Crystal record: Ni5Pt3GeSi7 (Pm)

This crystal was derived from Ni8GeSi7 (Pm; itself made from NiSi by substitution) by replacing 37.5% of the Ni by Pt in an ordered pattern.

Structure relaxed by PBE in a DFT program. Relaxed separately: the machine-learned potential PET-OMat-S and r2SCAN.

Computing times, on virtual CPUs of a shared Intel Xeon (Granite Rapids) server
Method | k-points | One run
PBE | 6×9×3 | 3.4 min on 2 CPUs
r2SCAN | 6×9×3 | 2.8 min on 4 CPUs
PET-OMat-S | n/a | under 1 s on 1 CPU
One run is the wall time to compute the 16-atom cell from scratch, at fixed geometry with those k-points, plus any analysis of its bands, orbitals and charges, which differs between methods.

The density of states is a broadened average over interpolated bands, and can be 20% or more from the value at the Fermi level itself. The properties listed below are for a state with no moment on Ni.

The crystal is monoclinic, Pm (No. 6), with a = 5.358 Å, b = 3.477 Å, c = 11.727 Å, β = 90.1°. Its sites are Si 1a (0.202, 0, 0.7893), 1b (0.333, 1/2, 0.5311), 1a (0.674, 0, 0.9613), 1b (0.836, 1/2, 0.2166), 1a (0.174, 0, 0.2982), 1b (0.316, 1/2, 0.0448), 1a (0.677, 0, 0.4503); Ni 1a (0.498, 0, 0.6478), 1b (0.488, 1/2, 0.8520), 1b (0.500, 1/2, 0.3464), 1a (0.002, 0, 0.1006), 1b (0.999, 1/2, 0.4016); Pt 1a (0.011, 0, 0.5875), 1b (0.995, 1/2, 0.9066), 1a (0.504, 0, 0.1602); Ge 1b (0.791, 1/2, 0.7057).

At 0 K, PET-OMat-S finds no imaginary vibration in a supercell of 64 atoms. Its PBE energy of mixing from Ni8GeSi7 and Pt8GeSi7 in the Pm structure is +5 meV/atom.

Method | Formation energy (eV/atom) | Volume per atom (Å³) | Bulk modulus (GPa) | Density of states within 0.4 eV of E_F (states/eV per atom)
PBE | −0.530 | 13.65 | n/a | 0.32
PET-OMat-S | −0.511 | 13.59 | 163 | n/a
r2SCAN | −0.519 | 13.33 | n/a | 0.30

It has no band gap in PBE, and the states at the Fermi level are mainly Ni d and Si p.